Crystal record: Zn5MnPt6 (Immm)

This crystal was modelled from Mg5MnPt6 (Immm) by replacing Mg by Zn.

Structure relaxed by r2SCAN in a DFT program. Relaxed separately: the hybrid HSE06, PBEsol and the machine-learned potential SevenNet-0.

Computing times, on virtual CPUs of a shared AMD EPYC server
Method | k-points | One run
r2SCAN | 7×7×7 | 2.3 min on 2 CPUs
PBEsol | 7×7×7 | 2 min on 1 CPU
r2SCAN+rVV10 | 7×7×7 | 78 s on 2 CPUs
HSE06 | 7×7×7 | 66 s on 16 CPUs
HSE12 | 7×7×7 | 73 s on 16 CPUs
SevenNet-0 | n/a | under 1 s on 1 CPU
PBEsol+DMFT (w2dynamics) | 8×8×8 | not given
One run is the wall time to compute the 12-atom cell from scratch, at fixed geometry with those k-points, plus any analysis of its bands, orbitals and charges, which differs between methods. DMFT's k-points and times are for primitive cells, which can have fewer atoms, and one run covers its bands and all the iterations of its loop.

r2SCAN tends to overstate a metal's moments. The formation energy's elemental references include antiferromagnetic fcc Mn. HSE06 tends to make a metal's bands too wide and its moments too large, so a GGA is often nearer to measurement. The density of states is a broadened average over interpolated bands, and can be 20% or more from the value at the Fermi level itself. Bulk Zn5MnPt6 was computed with parallel spins. At its relaxed geometry under PBEsol, the lower of two antiparallel starts ends about 20 meV per magnetic atom lower, so the moment, gap and stability given are not the ground state's.

Property | r2SCAN | HSE06 | PBEsol | SevenNet-0
Formation energy (eV/atom) | −0.646 | −0.744 | −0.528 | −0.526
Spin moment per atom (μB) | 0.37 | 0.39 | 0.35 | n/a
Volume per atom (Å³) | 14.27 | 14.44 | 14.00 | 14.73
Bulk modulus (GPa) | 193 | n/a | 203 | 173
Density of states within 0.4 eV of E_F (states/eV per atom) | 0.23 | 0.19 | 0.27 | n/a
Shear modulus (GPa) | 72 | n/a | 77 | 34
Debye temperature from elasticity (K) | 301 | n/a | 310 | 211
Highest phonon at Γ (cm⁻¹) | n/a | n/a | 235 | 213

It has no band gap in r2SCAN. It has none in HSE06 or HSE12 either. Dynamical mean-field theory (PBEsol+DMFT in w2dynamics; U = 6 eV and J = 0.76 eV on Mn d) describes the paramagnet at 600 K. Such results depend on U and J. The paramagnet is a bad metal, in which d electrons of Mn scatter too strongly to form quasiparticles, so it has no mass enhancement. It has unscreened d moments of up to 3.9 μB.

At 0 K, PBEsol finds no imaginary vibration at the zone centre.

Orthorhombic, Immm (No. 71), with a = 4.043 Å, b = 6.992 Å, c = 12.116 Å
Zn 2a (0, 0, 0), 4i (0, 0, 0.3361), 4j (1/2, 0, 0.1684)
Mn 2d (0, 1/2, 0)
Pt 4h (1/2, 0.245, 0), 8l (0, 0.248, 0.1674)